Relaxed structures: SnSi4C5

One point defect at a time was put into SnSi4C5: C vacancy (site 4 of 5); Li interstitial. The perfect cell has 30 atoms. Its lattice was held, and the atoms relaxed.

A neutral C vacancy (site 4 of 5) in SnSi4C5 (R3m), 30-atom cell, spin-polarized, relaxed in PBE (VASP):
29
Lattice="4.791 -2.7661 0 4.791 2.7661 0 -1.597 0.922 13.1359" pbc="T T T"
Sn 1.598 -0.92 0.653
Sn 4.79 -0.924 0.653
Sn 3.195 1.843 0.653
C 1.601 -0.919 2.891
C 4.79 -0.927 2.891
C 3.19 1.846 2.891
Si 3.207 0.007 3.497
Si 6.375 0.007 3.496
Si 4.791 2.751 3.497
C 3.199 0.003 5.408
C 6.383 0.003 5.407
C 4.791 2.76 5.408
Si 3.194 -1.844 5.98
Si 1.597 0.922 5.98
Si 4.791 0.922 6.18
C 3.194 -1.844 7.86
C 1.596 0.922 7.86
Si 4.791 -0.975 8.438
Si 1.643 -0.896 8.438
Si 3.148 1.871 8.439
C 4.791 -0.906 10.353
C 3.207 1.836 10.353
C 6.374 1.836 10.353
Si 3.194 -1.844 10.972
Si 1.597 0.922 10.972
Si 4.791 0.922 10.986
C 3.194 -1.844 12.832
C 1.598 0.922 12.832
C 4.791 0.922 12.846

A neutral Li interstitial in SnSi4C5 (R3m), 30-atom cell, spin-polarized, relaxed in PBE (VASP):
31
Lattice="4.791 -2.7661 0 4.791 2.7661 0 -1.597 0.922 13.1359" pbc="T T T"
Sn 4.79 -0.921 0.585
Sn 3.194 1.845 0.573
Sn 6.387 1.844 0.573
C 4.79 -0.922 2.788
C 3.194 1.845 2.783
C 6.388 1.844 2.783
Si 3.144 0.029 3.366
Si 6.437 0.027 3.366
Si 4.792 2.71 3.366
Li 4.791 -0.922 4.708
C -0.001 0.011 5.302
C 3.203 -0.005 5.302
C 6.378 -0.004 5.302
Si 1.664 0.884 5.966
Si 7.919 0.884 5.967
Si 4.791 0.999 5.967
C 1.604 0.918 7.836
C 4.792 0.928 7.837
C 7.98 0.918 7.837
Si 1.598 -0.922 8.446
Si 4.792 -0.923 8.43
Si 3.195 1.844 8.446
C 1.597 -0.923 10.345
C 4.792 -0.923 10.334
C 3.195 1.844 10.345
Si 3.195 -1.843 10.942
Si 1.598 0.922 10.943
Si 4.79 0.92 10.942
C 3.194 -1.84 12.794
C 1.598 0.921 12.794
C 4.788 0.92 12.794
